Relaxed structures: MnCo5Ga6

One point defect at a time was put into MnCo5Ga6: Mn-on-Co antisite (site 1 of 3); Mn-on-Co antisite (site 2 of 3); Ga vacancy (14-fold site). The perfect cell has 24 atoms. Its lattice was held, and the atoms relaxed.

A neutral Mn-on-Co antisite (site 1 of 3) in MnCo5Ga6 (Immm), 24-atom cell, spin-polarized, relaxed in PBEsol:
{"group": "C2/m", "cell": {"a": 7.049, "b": 11.996, "c": 7.049, "beta": 110.96}, "sites": [["Co", "2c", 0, 0, 0.5], ["Co", "4g", 0, 0.1641, 0], ["Co", "4h", 0, 0.334, 0.5], ["Co", "8j", 0.2491, 0.1682, 0.7487], ["Ga", "4i", 0.123, 0, 0.8674], ["Ga", "4i", 0.1318, 0.5, 0.3783], ["Ga", "8j", 0.1228, 0.3293, 0.8764], ["Ga", "8j", 0.1247, 0.1675, 0.376], ["Mn", "2b", 0, 0.5, 0], ["Mn", "4i", 0.2435, 0.5, 0.7577]]}

A neutral Mn-on-Co antisite (site 1 of 3) in MnCo5Ga6 (Immm), 24-atom cell, spin-polarized, relaxed in r2SCAN (doubtful):
{"group": "C2/m", "cell": {"a": 7.116, "b": 12.204, "c": 7.116, "beta": 110.4}, "sites": [["Co", "2c", 0, 0, 0.5], ["Co", "4g", 0, 0.1577, 0], ["Co", "4h", 0, 0.3413, 0.5], ["Co", "8j", 0.2415, 0.3369, 0.2463], ["Ga", "4i", 0.1212, 0, 0.8603], ["Ga", "4i", 0.1373, 0.5, 0.3813], ["Ga", "8j", 0.1206, 0.1715, 0.3797], ["Ga", "8j", 0.1252, 0.3222, 0.8744], ["Mn", "2b", 0, 0.5, 0], ["Mn", "4i", 0.2453, 0.5, 0.7589]]}

A neutral Mn-on-Co antisite (site 2 of 3) in MnCo5Ga6 (Immm), 24-atom cell, spin-polarized, relaxed in PBEsol (doubtful):
24
Lattice="-1.9973 -2.9039 -5.9981 1.9973 2.9039 -5.9981 3.9946 -5.8078 0" pbc="T T T"
Ga 3.995 -4.324 -9.961
Co 1.997 -2.904 -9.958
Ga -0.001 -1.484 -9.961
Ga 2.001 -4.381 -8.014
Ga 1.994 -1.427 -8.014
Co 0 0 -8.02
Co -0.014 -2.904 -7.944
Co 4.008 -2.904 -7.944
Co 2.008 -5.848 -5.986
Ga 0.024 -4.416 -5.988
Ga 3.968 -4.407 -5.998
Mn 1.997 -2.904 -5.992
Ga 0.027 -1.401 -5.998
Ga 3.97 -1.392 -5.988
Co 1.987 0.04 -5.986
Co -0.027 -2.915 -4.062
Co 4.022 -2.893 -4.062
Ga 1.998 -4.384 -3.983
Ga 1.997 -1.424 -3.983
Co 0 0 -3.988
Ga 3.998 -4.321 -2.045
Mn 1.997 -2.904 -2.025
Ga -0.003 -1.487 -2.045
Mn 0 0 -0.008

A neutral Mn-on-Co antisite (site 2 of 3) in MnCo5Ga6 (Immm), 24-atom cell, spin-polarized, relaxed in r2SCAN (doubtful):
24
Lattice="-2.0307 -2.9218 -6.1018 2.0307 2.9218 -6.1018 4.0614 -5.8436 0" pbc="T T T"
Ga 4.062 -4.341 -10.114
Co 2.031 -2.922 -10.134
Ga -0.001 -1.503 -10.114
Ga 2.106 -4.394 -8.196
Ga 1.956 -1.449 -8.196
Co 0 0 -8.158
Co 0.011 -3.007 -8.023
Co 4.051 -2.837 -8.023
Co 2.004 -5.881 -6.161
Co 2.057 0.037 -6.161
Ga 4.054 -4.477 -6.108
Mn 2.031 -2.922 -6.095
Ga 0.007 -1.367 -6.108
Ga 0.007 -4.442 -6.016
Ga 4.054 -1.402 -6.016
Ga 2.033 -4.492 -4.067
Co 0.05 -2.898 -4.124
Co 4.012 -2.946 -4.124
Ga 2.029 -1.352 -4.067
Co 0 0 -4.073
Ga 4.136 -4.392 -2.109
Ga -0.074 -1.452 -2.109
Mn 2.031 -2.922 -2.034
Mn 0 0 -0.011

A neutral Ga vacancy (14-fold site) in MnCo5Ga6 (Immm), 24-atom cell, spin-polarized, relaxed in PBEsol:
23
Lattice="-1.9973 -2.9039 -5.9981 1.9973 2.9039 -5.9981 3.9946 -5.8078 0" pbc="T T T"
Mn 3.997 -5.731 -11.863
Co 1.987 -2.897 -9.978
Ga 0.001 -1.471 -9.934
Ga 2.072 -4.397 -8.118
Ga 2.002 -1.416 -8.029
Co 0.011 -0.013 -8.019
Co 0.007 -2.913 -7.923
Co 3.99 -2.879 -7.902
Co 1.993 -5.764 -6.056
Ga -0.025 -4.42 -6.021
Ga 4.015 -4.42 -6.013
Mn 1.991 -2.924 -5.994
Ga -0.032 -1.362 -5.963
Ga 4.024 -1.37 -5.955
Co 2 -0.008 -6.007
Co 0.039 -2.93 -4.082
Co 3.953 -2.945 -4.082
Ga 1.995 -4.485 -3.961
Ga 1.997 -1.417 -3.958
Co 0.008 0.003 -3.974
Ga -0.066 -1.468 -2.083
Ga 3.993 -4.333 -2.026
Co 1.991 -2.894 -2.029

A neutral Ga vacancy (14-fold site) in MnCo5Ga6 (Immm), 24-atom cell, spin-polarized, relaxed in r2SCAN (doubtful):
23
Lattice="-2.0307 -2.9218 -6.1018 2.0307 2.9218 -6.1018 4.0614 -5.8436 0" pbc="T T T"
Mn 4.038 -5.693 -11.965
Co 2.024 -2.892 -10.163
Ga -0.02 -1.509 -10.076
Ga 2.118 -4.439 -8.32
Ga 2.046 -1.412 -8.184
Co 0.026 -0.015 -8.169
Co 0.04 -2.926 -8.009
Co 4.063 -2.907 -8.028
Co 2.021 -5.776 -6.229
Ga -0.051 -4.451 -6.109
Ga 4.1 -4.486 -6.12
Mn 2.035 -2.963 -6.101
Ga -0.019 -1.348 -6.077
Ga 4.067 -1.334 -6.07
Co 2.036 -0.023 -6.102
Co 3.964 -2.99 -4.199
Co 0.054 -2.948 -4.149
Ga 2.03 -4.541 -4.027
Ga 2.028 -1.404 -4.005
Co -0.022 -0.039 -4.049
Ga 4.071 -4.368 -2.085
Co 2.035 -2.896 -2.056
Ga -0.041 -1.475 -2.096
